Relaxed structures: SnWO5

Biaxial strain was applied to SnWO5 in the (010) plane. Positive strain is tensile. Indices refer to the conventional cell of the ordered crystal (Amm2). The atoms and the rest of the lattice relaxed, so that the only stress is the imposed one.

SnWO5 (Amm2), -2% biaxial strain in the (010) plane, relaxed in PBEsol:
{"group": "Amm2", "cell": {"a": 3.732, "b": 3.841, "c": 13.282}, "sites": [["O", "2a", 0, 0, 0.3324], ["O", "2a", 0, 0, 0.7025], ["O", "2a", 0, 0, 0.9888], ["O", "2b", 0.5, 0, 0.1234], ["O", "2b", 0.5, 0, 0.8482], ["Sn", "2a", 0, 0, 0.1486], ["W", "2a", 0, 0, 0.8561]]}

SnWO5 (Amm2), -1% biaxial strain in the (010) plane, relaxed in PBEsol:
{"group": "Amm2", "cell": {"a": 3.77, "b": 3.816, "c": 13.417}, "sites": [["O", "2a", 0, 0, 0.3327], ["O", "2a", 0, 0, 0.7033], ["O", "2a", 0, 0, 0.988], ["O", "2b", 0.5, 0, 0.1243], ["O", "2b", 0.5, 0, 0.8492], ["Sn", "2a", 0, 0, 0.1463], ["W", "2a", 0, 0, 0.8562]]}

SnWO5 (Amm2), +1% biaxial strain in the (010) plane, relaxed in PBEsol:
{"group": "Amm2", "cell": {"a": 3.846, "b": 3.772, "c": 13.688}, "sites": [["O", "2a", 0, 0, 0.0134], ["O", "2a", 0, 0, 0.2953], ["O", "2a", 0, 0, 0.6666], ["O", "2b", 0.5, 0, 0.1491], ["O", "2b", 0.5, 0, 0.8752], ["Sn", "2a", 0, 0, 0.8572], ["W", "2a", 0, 0, 0.1432]]}

SnWO5 (Amm2), +2% biaxial strain in the (010) plane, relaxed in PBEsol (doubtful):
{"group": "Amm2", "cell": {"a": 3.884, "b": 3.753, "c": 13.824}, "sites": [["O", "2a", 0, 0, 0.014], ["O", "2a", 0, 0, 0.2947], ["O", "2a", 0, 0, 0.6662], ["O", "2b", 0.5, 0, 0.1484], ["O", "2b", 0.5, 0, 0.8757], ["Sn", "2a", 0, 0, 0.8583], ["W", "2a", 0, 0, 0.1427]]}

SnWO5 (Amm2), +2% biaxial strain in the (010) plane, other dimensions held, relaxed in PBEsol (doubtful):
{"group": "Amm2", "cell": {"a": 3.884, "b": 3.793, "c": 13.824}, "sites": [["O", "2a", 0, 0, 0.0144], ["O", "2a", 0, 0, 0.295], ["O", "2a", 0, 0, 0.6656], ["O", "2b", 0.5, 0, 0.149], ["O", "2b", 0.5, 0, 0.8751], ["Sn", "2a", 0, 0, 0.8576], ["W", "2a", 0, 0, 0.1432]]}
